Relaxed structures: CdInGaGeN4

A uniaxial stress strained CdInGaGeN4 along [100]. Positive strain is tensile. The atoms and the rest of the lattice relaxed, so that the only stress is the imposed one.

CdInGaGeN4 (I-4), relaxed in HSE06 (VASP):
{"group": "I-4", "cell": {"a": 4.835, "c": 8.991}, "sites": [["Cd", "2a", 0, 0, 0], ["Ga", "2d", 0, 0.5, 0.75], ["Ge", "2b", 0, 0, 0.5], ["In", "2c", 0, 0.5, 0.25], ["N", "8g", 0.1983, 0.2336, 0.6255]]}

CdInGaGeN4 (I-4), relaxed in MS0 (VASP):
{"group": "I-4", "cell": {"a": 4.852, "c": 8.984}, "sites": [["Cd", "2a", 0, 0, 0], ["Ga", "2d", 0, 0.5, 0.75], ["Ge", "2b", 0, 0, 0.5], ["In", "2c", 0, 0.5, 0.25], ["N", "8g", 0.1962, 0.2345, 0.6253]]}

CdInGaGeN4 (I-4), -1% uniaxial strain along [100], relaxed in HSE06 (VASP):
{"group": "C2", "cell": {"a": 6.814, "b": 9.04, "c": 4.788, "beta": 134.65}, "sites": [["Cd", "2a", 0, 0.0001, 0], ["Ga", "2b", 0, 0.2497, 0.5], ["Ge", "2a", 0, 0.5, 0], ["In", "2b", 0, 0.7503, 0.5], ["N", "4c", 0.1984, 0.3745, 0.9645], ["N", "4c", 0.2335, 0.6254, 0.4318]]}

CdInGaGeN4 (I-4), -1% uniaxial strain along [100], relaxed in PBEsol (VASP):
{"group": "C2", "cell": {"a": 6.806, "b": 9.059, "c": 4.782, "beta": 134.63}, "sites": [["Cd", "2a", 0, 0.0001, 0], ["Ga", "2b", 0, 0.2497, 0.5], ["Ge", "2a", 0, 0.5, 0], ["In", "2b", 0, 0.7504, 0.5], ["N", "4c", 0.1992, 0.3746, 0.9634], ["N", "4c", 0.2354, 0.6254, 0.4345]]}

CdInGaGeN4 (I-4), -1% uniaxial strain along [100], relaxed in r2SCAN (VASP):
{"group": "C2", "cell": {"a": 6.841, "b": 9.042, "c": 4.807, "beta": 134.64}, "sites": [["Cd", "2a", 0, 0.0001, 0], ["Ga", "2b", 0, 0.2497, 0.5], ["Ge", "2a", 0, 0.5, 0], ["In", "2b", 0, 0.7504, 0.5], ["N", "4c", 0.198, 0.3744, 0.9635], ["N", "4c", 0.2342, 0.6255, 0.4321]]}

CdInGaGeN4 (I-4), -1% uniaxial strain along [100], relaxed in MS0 (VASP):
{"group": "C2", "cell": {"a": 6.835, "b": 9.028, "c": 4.803, "beta": 134.63}, "sites": [["Cd", "2a", 0, 0.9998, 0], ["Ga", "2b", 0, 0.2502, 0.5], ["Ge", "2a", 0, 0.5001, 0], ["In", "2b", 0, 0.7501, 0.5], ["N", "4c", 0.1963, 0.3747, 0.9617], ["N", "4c", 0.2346, 0.6252, 0.4307]]}

CdInGaGeN4 (I-4), -2% uniaxial strain along [100], relaxed in HSE06 (VASP):
{"group": "C2", "cell": {"a": 6.789, "b": 9.086, "c": 4.74, "beta": 134.28}, "sites": [["Cd", "2a", 0, 0.0002, 0], ["Ga", "2b", 0, 0.2494, 0.5], ["Ge", "2a", 0, 0.4999, 0], ["In", "2b", 0, 0.7507, 0.5], ["N", "4c", 0.1985, 0.3746, 0.9643], ["N", "4c", 0.2335, 0.6253, 0.4316]]}

CdInGaGeN4 (I-4), -2% uniaxial strain along [100], relaxed in PBEsol (VASP):
{"group": "C2", "cell": {"a": 6.782, "b": 9.104, "c": 4.734, "beta": 134.26}, "sites": [["Cd", "2a", 0, 0.0001, 0], ["Ga", "2b", 0, 0.2493, 0.5], ["Ge", "2a", 0, 0.4999, 0], ["In", "2b", 0, 0.7509, 0.5], ["N", "4c", 0.1992, 0.3746, 0.9631], ["N", "4c", 0.2352, 0.6253, 0.4343]]}

CdInGaGeN4 (I-4), -2% uniaxial strain along [100], relaxed in r2SCAN (VASP):
{"group": "C2", "cell": {"a": 6.815, "b": 9.09, "c": 4.758, "beta": 134.27}, "sites": [["Cd", "2a", 0, 0.0002, 0], ["Ga", "2b", 0, 0.2494, 0.5], ["Ge", "2a", 0, 0.4999, 0], ["In", "2b", 0, 0.7508, 0.5], ["N", "4c", 0.1981, 0.3744, 0.9633], ["N", "4c", 0.2341, 0.6254, 0.4319]]}

CdInGaGeN4 (I-4), -2% uniaxial strain along [100], relaxed in MS0 (VASP):
{"group": "C2", "cell": {"a": 6.808, "b": 9.076, "c": 4.754, "beta": 134.27}, "sites": [["Cd", "2a", 0, 0.9996, 0], ["Ga", "2b", 0, 0.2505, 0.5], ["Ge", "2a", 0, 0.5002, 0], ["In", "2b", 0, 0.7502, 0.5], ["N", "4c", 0.1965, 0.3746, 0.9619], ["N", "4c", 0.2348, 0.6251, 0.4307]]}

CdInGaGeN4 (I-4), -3% uniaxial strain along [100], relaxed in HSE06 (VASP):
{"group": "C2", "cell": {"a": 6.764, "b": 9.132, "c": 4.691, "beta": 133.9}, "sites": [["Cd", "2a", 0, 0.0003, 0], ["Ga", "2b", 0, 0.2492, 0.5], ["Ge", "2a", 0, 0.4999, 0], ["In", "2b", 0, 0.7511, 0.5], ["N", "4c", 0.1986, 0.3746, 0.9641], ["N", "4c", 0.2333, 0.6253, 0.4314]]}

CdInGaGeN4 (I-4), -3% uniaxial strain along [100], relaxed in PBEsol (VASP):
{"group": "C2", "cell": {"a": 6.758, "b": 9.15, "c": 4.685, "beta": 133.87}, "sites": [["Cd", "2a", 0, 0.0001, 0], ["Ga", "2b", 0, 0.249, 0.5], ["Ge", "2a", 0, 0.4999, 0], ["In", "2b", 0, 0.7513, 0.5], ["N", "4c", 0.1993, 0.3746, 0.9628], ["N", "4c", 0.2351, 0.6252, 0.4341]]}

CdInGaGeN4 (I-4), -3% uniaxial strain along [100], relaxed in r2SCAN (VASP):
{"group": "C2", "cell": {"a": 6.791, "b": 9.137, "c": 4.71, "beta": 133.89}, "sites": [["Cd", "2a", 0, 0.0003, 0], ["Ga", "2b", 0, 0.2491, 0.5], ["Ge", "2a", 0, 0.4999, 0], ["In", "2b", 0, 0.7512, 0.5], ["N", "4c", 0.1982, 0.3744, 0.963], ["N", "4c", 0.2339, 0.6254, 0.4317]]}

CdInGaGeN4 (I-4), -3% uniaxial strain along [100], relaxed in MS0 (VASP):
{"group": "C2", "cell": {"a": 6.784, "b": 9.122, "c": 4.706, "beta": 133.91}, "sites": [["Cd", "2a", 0, 0.9995, 0], ["Ga", "2b", 0, 0.2506, 0.5], ["Ge", "2a", 0, 0.5002, 0], ["In", "2b", 0, 0.7503, 0.5], ["N", "4c", 0.1966, 0.3746, 0.9619], ["N", "4c", 0.2349, 0.6251, 0.4307]]}

CdInGaGeN4 (I-4), -3% uniaxial strain along [100], other dimensions held, relaxed in HSE06 (VASP):
{"group": "C2", "cell": {"a": 6.738, "b": 8.996, "c": 4.691, "beta": 134.13}, "sites": [["Cd", "2a", 0, 0.0002, 0], ["Ga", "2b", 0, 0.2492, 0.5], ["Ge", "2a", 0, 0.4999, 0], ["In", "2b", 0, 0.7509, 0.5], ["N", "4c", 0.1987, 0.3745, 0.964], ["N", "4c", 0.2338, 0.6254, 0.4322]]}

CdInGaGeN4 (I-4), -3% uniaxial strain along [100], other dimensions held, relaxed in PBEsol (VASP):
{"group": "C2", "cell": {"a": 6.729, "b": 9.013, "c": 4.685, "beta": 134.13}, "sites": [["Cd", "2a", 0, 0.0001, 0], ["Ga", "2b", 0, 0.2491, 0.5], ["Ge", "2a", 0, 0.4999, 0], ["In", "2b", 0, 0.7511, 0.5], ["N", "4c", 0.1994, 0.3745, 0.9628], ["N", "4c", 0.2355, 0.6254, 0.4348]]}

CdInGaGeN4 (I-4), -3% uniaxial strain along [100], other dimensions held, relaxed in r2SCAN (VASP):
{"group": "C2", "cell": {"a": 6.765, "b": 8.994, "c": 4.71, "beta": 134.13}, "sites": [["Cd", "2a", 0, 0.0002, 0], ["Ga", "2b", 0, 0.2491, 0.5], ["Ge", "2a", 0, 0.4999, 0], ["In", "2b", 0, 0.7511, 0.5], ["N", "4c", 0.1984, 0.3744, 0.9629], ["N", "4c", 0.2343, 0.6255, 0.4324]]}

CdInGaGeN4 (I-4), -3% uniaxial strain along [100], other dimensions held, relaxed in MS0 (VASP):
{"group": "C2", "cell": {"a": 6.759, "b": 8.985, "c": 4.706, "beta": 134.13}, "sites": [["Cd", "2a", 0, 0.9992, 0], ["Ga", "2b", 0, 0.2503, 0.5], ["Ge", "2a", 0, 0.5006, 0], ["In", "2b", 0, 0.7503, 0.5], ["N", "4c", 0.1965, 0.3746, 0.9615], ["N", "4c", 0.2356, 0.6252, 0.4317]]}
